Crystal record: RuIr2Co2 (P-3m1)

The starting structure is a calculated one from the Alexandria database (agm003386752).

Method
We optimised the atoms and lattice with plane-wave PBEsol in VASP, keeping the symmetry. For comparison we relaxed it with the machine-learned potential SevenNet-0.

Computing times, on virtual CPUs of a shared Intel Xeon server
Method | k-points | One run
PBEsol (VASP) | 15×15×3 | not given
v2-sregTM (VASP) | 15×15×3 | not given
LAK (VASP) | 15×15×3 | not given
SevenNet-0 | n/a | under 1 s on 1 CPU
PBEsol+DMFT (w2dynamics) | 22×22×6 | 11 min on 8 CPUs
One run is the wall time to compute the 5-atom cell from scratch, at fixed geometry with those k-points, plus any analysis of its bands, orbitals and charges, which differs between methods. DMFT's k-points and times are for primitive cells, which can have fewer atoms, and one run covers its bands and all the iterations of its loop.

The anisotropy is the energy with the spins across an axis, as a mean over such directions, less that with them along it. Here that axis is the crystal's main axis of symmetry. It is the spin-orbit part alone, with no dipolar or shape energy, for a perfectly ordered crystal at 0 K, from the magnetic force theorem on a finer k-mesh than the one listed (in the first method, 28×28×6). In tests on 17 metals, PBEsol gave the measured sign for 16, but came within a factor of two for only 10. Bulk RuIr2Co2 was computed with parallel spins. At its relaxed geometry under PBEsol, the lower of two antiparallel starts ends within 15 meV per magnetic atom, so the true order is left open.

Properties
Formation energy (eV/atom): PBEsol gives 0.044, SevenNet-0 gives 0.163
Spin moment per atom (μB): PBEsol gives 0.67
Volume per atom (Å³): PBEsol gives 12.68, SevenNet-0 gives 13.08
Magnetocrystalline anisotropy (positive for an easy axis), in meV/atom: PBEsol gives 0.214

It has no band gap in PBEsol, and the states at the Fermi level are mainly Co d, Ir d and Ru d. In GPAW, PBEsol gives a magnetocrystalline anisotropy (positive for an easy axis) of 0.238 meV/atom. With levels on about a quarter more k-points along each axis than its usual fine mesh, PBEsol gives a magnetocrystalline anisotropy (positive for an easy axis) of 0.117 meV/atom. Dynamical mean-field theory (PBEsol+DMFT in w2dynamics; U = 7.3 eV and J = 0.88 eV on Co d; U = 4.7 eV and J = 0.62 eV on Ru d) describes the paramagnet at 600 K. Such results depend on U and J. The paramagnet is a Fermi liquid. It has a mass enhancement of 2.0 and unscreened d moments of up to 0.8 μB.

Stability
At 0 K, PBEsol finds no imaginary vibration at the zone centre, though SevenNet-0 finds it unstable, with imaginary vibration in a supercell of 80 atoms (down to 63i cm⁻¹). In PBEsol it is unstable against its elements.

Structure
The crystal is trigonal (P-3m1). Its primitive cell in POSCAR format:
RuIr2Co2
1.0
2.6499 0 0
-1.3249 2.2948 0
0 0 10.4226
Co Ru Ir
2 1 2
Direct
0.3333 0.6667 0.4108
0.6667 0.3333 0.5893
0 0 0
0.3333 0.6667 0.7897
0.6667 0.3333 0.2103